Relaxed structures: SnSi5C6

One point defect at a time was put into SnSi5C6: Si-on-C antisite (site 5 of 6); Si vacancy (site 3 of 5); Si vacancy (site 4 of 5). The perfect cell has 48 atoms. Its lattice was held, and the atoms relaxed.

SnSi5C6 (P3m1), relaxed in PBEsol (VASP):
{"group": "P3m1", "cell": {"a": 3.158, "c": 15.589}, "sites": [["C", "1a", 0, 0, 0.1922], ["C", "1a", 0, 0, 0.5506], ["C", "1b", "1/3", "2/3", 0.3924], ["C", "1b", "1/3", "2/3", 0.8716], ["C", "1c", "2/3", "1/3", 0.0331], ["C", "1c", "2/3", "1/3", 0.7112], ["Si", "1a", 0, 0, 0.6716], ["Si", "1b", "1/3", "2/3", 0.511], ["Si", "1b", "1/3", "2/3", 0.9932], ["Si", "1c", "2/3", "1/3", 0.1543], ["Si", "1c", "2/3", "1/3", 0.8323], ["Sn", "1a", 0, 0, 0.3327]]}

A neutral Si-on-C antisite (site 5 of 6) in SnSi5C6 (P3m1), 48-atom cell, relaxed in PBEsol (VASP):
{"group": "P3m1", "cell": {"a": 6.316, "c": 15.589}, "sites": [["C", "1a", 0, 0, 0.1936], ["C", "1b", "1/3", "2/3", 0.0326], ["C", "1b", "1/3", "2/3", 0.7113], ["C", "1c", "2/3", "1/3", 0.3901], ["C", "1c", "2/3", "1/3", 0.8769], ["C", "3d", 0.1669, 0.3338, 0.8725], ["C", "3d", 0.171, 0.342, 0.3875], ["C", "3d", 0.3314, 0.1657, 0.0334], ["C", "3d", 0.3419, 0.1709, 0.7163], ["C", "3d", 0.5004, 0.0007, 0.1893], ["C", "3d", 0.5007, 0.0013, 0.5501], ["Si", "1a", 0, 0, 0.5529], ["Si", "1a", 0, 0, 0.691], ["Si", "1b", "1/3", "2/3", 0.1527], ["Si", "1b", "1/3", "2/3", 0.8327], ["Si", "1c", "2/3", "1/3", 0.5088], ["Si", "1c", "2/3", "1/3", 0.9962], ["Si", "3d", 0.0001, 0.5001, 0.6722], ["Si", "3d", 0.1668, 0.3336, 0.9935], ["Si", "3d", 0.1832, 0.3665, 0.5052], ["Si", "3d", 0.3312, 0.1656, 0.1535], ["Si", "3d", 0.3384, 0.1692, 0.836], ["Sn", "1a", 0, 0, 0.3352], ["Sn", "3d", 0.5012, 0.0023, 0.3276]]}

A neutral Si vacancy (site 3 of 5) in SnSi5C6 (P3m1), 48-atom cell, spin-polarized, relaxed in PBEsol (VASP):
{"group": "P3m1", "cell": {"a": 6.316, "c": 15.589}, "sites": [["C", "1a", 0, 0, 0.0244], ["C", "1a", 0, 0, 0.7121], ["C", "1b", "1/3", "2/3", 0.3959], ["C", "1b", "1/3", "2/3", 0.8711], ["C", "1c", "2/3", "1/3", 0.1912], ["C", "1c", "2/3", "1/3", 0.5506], ["C", "3d", 0.0001, 0.5001, 0.711], ["C", "3d", 0.1661, 0.3323, 0.5512], ["C", "3d", 0.1922, 0.3844, 0.1972], ["C", "3d", 0.3341, 0.167, 0.3922], ["C", "3d", 0.3349, 0.1674, 0.871], ["C", "3d", 0.5003, 0.0006, 0.0314], ["Si", "1a", 0, 0, 0.8337], ["Si", "1b", "1/3", "2/3", 0.5136], ["Si", "1b", "1/3", "2/3", 0.9925], ["Si", "1c", "2/3", "1/3", 0.6722], ["Si", "3d", 0.1662, 0.3324, 0.6726], ["Si", "3d", 0.3303, 0.1652, 0.9934], ["Si", "3d", 0.3334, 0.1667, 0.5117], ["Si", "3d", 0.5004, 0.0007, 0.8323], ["Si", "3d", 0.5023, 0.0047, 0.1506], ["Sn", "1c", "2/3", "1/3", 0.331], ["Sn", "3d", 0.1676, 0.3352, 0.3326]]}
